Relaxed structures: PtTe

One point defect at a time was put into PtTe: Te vacancy; Te-on-Pt antisite; N interstitial. The perfect cell has 28 atoms. Its lattice was held, and the atoms relaxed.

PtTe (R-3m), relaxed in PBE (Quantum ESPRESSO):
{"group": "R-3m", "cell": {"a": 4.029, "c": 20.368}, "sites": [["Pt", "6c", 0, 0, 0.3689], ["Te", "6c", 0, 0, 0.0972]]}

A neutral Te vacancy in PtTe (R-3m), 28-atom cell, relaxed in PBE (Quantum ESPRESSO):
{"group": "R3", "cell": {"a": 10.66, "c": 20.368}, "sites": [["Pt", "3a", 0, 0, 0.6542], ["Pt", "3a", 0, 0, 0.9179], ["Pt", "9b", 0.0485, 0.2466, 0.3184], ["Pt", "9b", 0.0552, 0.2385, 0.5823], ["Pt", "9b", 0.1405, 0.7115, 0.6559], ["Pt", "9b", 0.1435, 0.7132, 0.9203], ["Te", "3a", 0, 0, 0.3696], ["Te", "9b", 0.0389, 0.2337, 0.0504], ["Te", "9b", 0.0522, 0.2423, 0.8569], ["Te", "9b", 0.1435, 0.7236, 0.189], ["Te", "9b", 0.1459, 0.7155, 0.3846]]}

A neutral Te-on-Pt antisite in PtTe (R-3m), 28-atom cell, relaxed in PBE (Quantum ESPRESSO):
{"group": "R3", "cell": {"a": 10.66, "c": 20.368}, "sites": [["Pt", "3a", 0, 0, 0.225], ["Pt", "9b", 0.0442, 0.2366, 0.1545], ["Pt", "9b", 0.0492, 0.2372, 0.8935], ["Pt", "9b", 0.14, 0.7167, 0.2282], ["Pt", "9b", 0.1431, 0.7148, 0.4888], ["Te", "3a", 0, 0, 0.4954], ["Te", "3a", 0, 0, 0.7604], ["Te", "3a", 0, 0, 0.9556], ["Te", "9b", 0.0475, 0.2431, 0.6245], ["Te", "9b", 0.0536, 0.2695, 0.4151], ["Te", "9b", 0.1396, 0.7104, 0.7606], ["Te", "9b", 0.1467, 0.7162, 0.9561]]}

A neutral N interstitial in PtTe (R-3m), 28-atom cell, relaxed in PBE (Quantum ESPRESSO):
29
Lattice="5.8157 -6.7895 2.0146 -4.6525 -6.7895 4.0292 -1.1631 -6.7895 -6.0438" pbc="T T T"
Pt 0.084 -7.523 -4.032
Pt -1.084 -14.267 -2.041
Pt -3.358 -12.863 -1.992
Pt 3.498 -12.861 -1.959
Te 1.199 -11.585 -2.021
Te -1.08 -8.75 -2.023
Pt 1.191 -6.052 -2.019
Te -1.122 -4.777 -1.988
Te 1.195 -15.606 -1.914
Te 0.064 -18.624 0.006
N 0.065 -16.583 0.002
Te -2.187 -15.591 -0.017
Pt 2.404 -14.264 0.036
Pt 0.058 -12.838 0.005
Te -2.267 -11.582 0.029
Te 2.384 -8.752 0.035
Pt 0.059 -7.502 0.005
Pt -2.26 -6.053 0.039
Te 2.377 -4.777 -0.022
Te 0.057 -1.995 0.005
Te 1.155 -15.602 1.949
Pt -1.14 -14.266 2.021
Te 1.242 -11.586 2.008
Te -1.128 -8.752 2.005
Pt -3.449 -7.525 2.002
Pt 3.542 -7.525 2.047
Pt 1.248 -6.053 1.996
Te -1.075 -4.777 2.024
Pt 0.042 -12.862 3.966
